Relaxed structures: Ti

A uniaxial stress strained pure Ti along [0001]. Positive strain is tensile. The atoms and the rest of the lattice relaxed, so that the only stress is the imposed one.

Ti (P6/mmm), -1.5% uniaxial strain along [0001], relaxed in r2SCAN (our DFT code):
{"group": "P6/mmm", "cell": {"a": 4.58, "c": 2.782}, "sites": [["Ti", "1a", 0, 0, 0], ["Ti", "2d", "1/3", "2/3", 0.5]]}

Ti (P6/mmm), -1.5% uniaxial strain along [0001], relaxed in PBEsol (our DFT code):
{"group": "P6/mmm", "cell": {"a": 4.528, "c": 2.758}, "sites": [["Ti", "1a", 0, 0, 0], ["Ti", "2d", "1/3", "2/3", 0.5]]}

Ti (P6/mmm), -1.5% uniaxial strain along [0001], relaxed in optB88-vdW (VASP):
{"group": "P6/mmm", "cell": {"a": 4.558, "c": 2.774}, "sites": [["Ti", "1a", 0, 0, 0], ["Ti", "2d", "1/3", "2/3", 0.5]]}

Ti (P6/mmm), -1.5% uniaxial strain along [0001], relaxed in SCAN (GPAW):
{"group": "P6/mmm", "cell": {"a": 4.568, "c": 2.78}, "sites": [["Ti", "1a", 0, 0, 0], ["Ti", "2d", "1/3", "2/3", 0.5]]}

Ti (P6/mmm), -1.5% uniaxial strain along [0001], relaxed in HSE06 (our DFT code):
{"group": "P6/mmm", "cell": {"a": 4.575, "c": 2.77}, "sites": [["Ti", "1a", 0, 0, 0], ["Ti", "2d", "1/3", "2/3", 0.5]]}

Ti (P6/mmm), -1.5% uniaxial strain along [0001], relaxed in HSEsol (our DFT code):
{"group": "P6/mmm", "cell": {"a": 4.529, "c": 2.749}, "sites": [["Ti", "1a", 0, 0, 0], ["Ti", "2d", "1/3", "2/3", 0.5]]}

Ti (P6/mmm), -1.5% uniaxial strain along [0001], relaxed in LDA (CP2K):
{"group": "P6/mmm", "cell": {"a": 4.478, "c": 2.73}, "sites": [["Ti", "1a", 0, 0, 0], ["Ti", "2d", "1/3", "2/3", 0.5]]}

Ti (P6/mmm), -0.75% uniaxial strain along [0001], relaxed in r2SCAN (our DFT code):
{"group": "P6/mmm", "cell": {"a": 4.574, "c": 2.804}, "sites": [["Ti", "1a", 0, 0, 0], ["Ti", "2d", "1/3", "2/3", 0.5]]}

Ti (P6/mmm), -0.75% uniaxial strain along [0001], relaxed in PBEsol (our DFT code):
{"group": "P6/mmm", "cell": {"a": 4.521, "c": 2.779}, "sites": [["Ti", "1a", 0, 0, 0], ["Ti", "2d", "1/3", "2/3", 0.5]]}

Ti (P6/mmm), -0.75% uniaxial strain along [0001], relaxed in optB88-vdW (VASP):
{"group": "P6/mmm", "cell": {"a": 4.551, "c": 2.795}, "sites": [["Ti", "1a", 0, 0, 0], ["Ti", "2d", "1/3", "2/3", 0.5]]}

Ti (P6/mmm), -0.75% uniaxial strain along [0001], relaxed in SCAN (GPAW):
{"group": "P6/mmm", "cell": {"a": 4.561, "c": 2.801}, "sites": [["Ti", "1a", 0, 0, 0], ["Ti", "2d", "1/3", "2/3", 0.5]]}

Ti (P6/mmm), -0.75% uniaxial strain along [0001], relaxed in HSE06 (our DFT code):
{"group": "P6/mmm", "cell": {"a": 4.57, "c": 2.791}, "sites": [["Ti", "1a", 0, 0, 0], ["Ti", "2d", "1/3", "2/3", 0.5]]}

Ti (P6/mmm), -0.75% uniaxial strain along [0001], relaxed in HSEsol (our DFT code):
{"group": "P6/mmm", "cell": {"a": 4.524, "c": 2.77}, "sites": [["Ti", "1a", 0, 0, 0], ["Ti", "2d", "1/3", "2/3", 0.5]]}

Ti (P6/mmm), -0.75% uniaxial strain along [0001], relaxed in LDA (CP2K):
{"group": "P6/mmm", "cell": {"a": 4.47, "c": 2.751}, "sites": [["Ti", "1a", 0, 0, 0], ["Ti", "2d", "1/3", "2/3", 0.5]]}

Ti (P6/mmm), +0.75% uniaxial strain along [0001], relaxed in r2SCAN (our DFT code):
{"group": "P6/mmm", "cell": {"a": 4.562, "c": 2.846}, "sites": [["Ti", "1a", 0, 0, 0], ["Ti", "2d", "1/3", "2/3", 0.5]]}

Ti (P6/mmm), +0.75% uniaxial strain along [0001], relaxed in PBEsol (our DFT code):
{"group": "P6/mmm", "cell": {"a": 4.508, "c": 2.821}, "sites": [["Ti", "1a", 0, 0, 0], ["Ti", "2d", "1/3", "2/3", 0.5]]}

Ti (P6/mmm), +0.75% uniaxial strain along [0001], relaxed in optB88-vdW (VASP):
{"group": "P6/mmm", "cell": {"a": 4.537, "c": 2.837}, "sites": [["Ti", "1a", 0, 0, 0], ["Ti", "2d", "1/3", "2/3", 0.5]]}

Ti (P6/mmm), +0.75% uniaxial strain along [0001], relaxed in SCAN (GPAW):
{"group": "P6/mmm", "cell": {"a": 4.549, "c": 2.844}, "sites": [["Ti", "1a", 0, 0, 0], ["Ti", "2d", "1/3", "2/3", 0.5]]}

Ti (P6/mmm), +0.75% uniaxial strain along [0001], relaxed in HSE06 (our DFT code):
{"group": "P6/mmm", "cell": {"a": 4.561, "c": 2.833}, "sites": [["Ti", "1a", 0, 0, 0], ["Ti", "2d", "1/3", "2/3", 0.5]]}

Ti (P6/mmm), +0.75% uniaxial strain along [0001], relaxed in HSEsol (our DFT code):
{"group": "P6/mmm", "cell": {"a": 4.513, "c": 2.812}, "sites": [["Ti", "1a", 0, 0, 0], ["Ti", "2d", "1/3", "2/3", 0.5]]}

Ti (P6/mmm), +0.75% uniaxial strain along [0001], relaxed in LDA (CP2K):
{"group": "P6/mmm", "cell": {"a": 4.455, "c": 2.792}, "sites": [["Ti", "1a", 0, 0, 0], ["Ti", "2d", "1/3", "2/3", 0.5]]}

Ti (P6/mmm), +1.5% uniaxial strain along [0001], relaxed in r2SCAN (our DFT code):
{"group": "P6/mmm", "cell": {"a": 4.556, "c": 2.867}, "sites": [["Ti", "1a", 0, 0, 0], ["Ti", "2d", "1/3", "2/3", 0.5]]}

Ti (P6/mmm), +1.5% uniaxial strain along [0001], relaxed in PBEsol (our DFT code):
{"group": "P6/mmm", "cell": {"a": 4.501, "c": 2.842}, "sites": [["Ti", "1a", 0, 0, 0], ["Ti", "2d", "1/3", "2/3", 0.5]]}

Ti (P6/mmm), +1.5% uniaxial strain along [0001], relaxed in optB88-vdW (VASP):
{"group": "P6/mmm", "cell": {"a": 4.53, "c": 2.859}, "sites": [["Ti", "1a", 0, 0, 0], ["Ti", "2d", "1/3", "2/3", 0.5]]}

Ti (P6/mmm), +1.5% uniaxial strain along [0001], relaxed in SCAN (GPAW):
{"group": "P6/mmm", "cell": {"a": 4.542, "c": 2.865}, "sites": [["Ti", "1a", 0, 0, 0], ["Ti", "2d", "1/3", "2/3", 0.5]]}

Ti (P6/mmm), +1.5% uniaxial strain along [0001], relaxed in HSE06 (our DFT code):
{"group": "P6/mmm", "cell": {"a": 4.556, "c": 2.854}, "sites": [["Ti", "1a", 0, 0, 0], ["Ti", "2d", "1/3", "2/3", 0.5]]}

Ti (P6/mmm), +1.5% uniaxial strain along [0001], relaxed in HSEsol (our DFT code):
{"group": "P6/mmm", "cell": {"a": 4.507, "c": 2.833}, "sites": [["Ti", "1a", 0, 0, 0], ["Ti", "2d", "1/3", "2/3", 0.5]]}

Ti (P6/mmm), +1.5% uniaxial strain along [0001], relaxed in LDA (CP2K):
{"group": "P6/mmm", "cell": {"a": 4.447, "c": 2.813}, "sites": [["Ti", "1a", 0, 0, 0], ["Ti", "2d", "1/3", "2/3", 0.5]]}

Ti (P6/mmm), +1.5% uniaxial strain along [0001], other dimensions held, relaxed in r2SCAN (our DFT code):
{"group": "P6/mmm", "cell": {"a": 4.568, "c": 2.867}, "sites": [["Ti", "1a", 0, 0, 0], ["Ti", "2d", "1/3", "2/3", 0.5]]}

Ti (P6/mmm), +1.5% uniaxial strain along [0001], other dimensions held, relaxed in PBEsol (our DFT code):
{"group": "P6/mmm", "cell": {"a": 4.514, "c": 2.842}, "sites": [["Ti", "1a", 0, 0, 0], ["Ti", "2d", "1/3", "2/3", 0.5]]}

Ti (P6/mmm), +1.5% uniaxial strain along [0001], other dimensions held, relaxed in optB88-vdW (VASP):
{"group": "P6/mmm", "cell": {"a": 4.544, "c": 2.859}, "sites": [["Ti", "1a", 0, 0, 0], ["Ti", "2d", "1/3", "2/3", 0.5]]}

Ti (P6/mmm), +1.5% uniaxial strain along [0001], other dimensions held, relaxed in SCAN (GPAW):
{"group": "P6/mmm", "cell": {"a": 4.555, "c": 2.865}, "sites": [["Ti", "1a", 0, 0, 0], ["Ti", "2d", "1/3", "2/3", 0.5]]}

Ti (P6/mmm), +1.5% uniaxial strain along [0001], other dimensions held, relaxed in HSE06 (our DFT code):
{"group": "P6/mmm", "cell": {"a": 4.566, "c": 2.854}, "sites": [["Ti", "1a", 0, 0, 0], ["Ti", "2d", "1/3", "2/3", 0.5]]}

Ti (P6/mmm), +1.5% uniaxial strain along [0001], other dimensions held, relaxed in HSEsol (our DFT code):
{"group": "P6/mmm", "cell": {"a": 4.519, "c": 2.833}, "sites": [["Ti", "1a", 0, 0, 0], ["Ti", "2d", "1/3", "2/3", 0.5]]}

Ti (P6/mmm), +1.5% uniaxial strain along [0001], other dimensions held, relaxed in LDA (CP2K):
{"group": "P6/mmm", "cell": {"a": 4.462, "c": 2.813}, "sites": [["Ti", "1a", 0, 0, 0], ["Ti", "2d", "1/3", "2/3", 0.5]]}
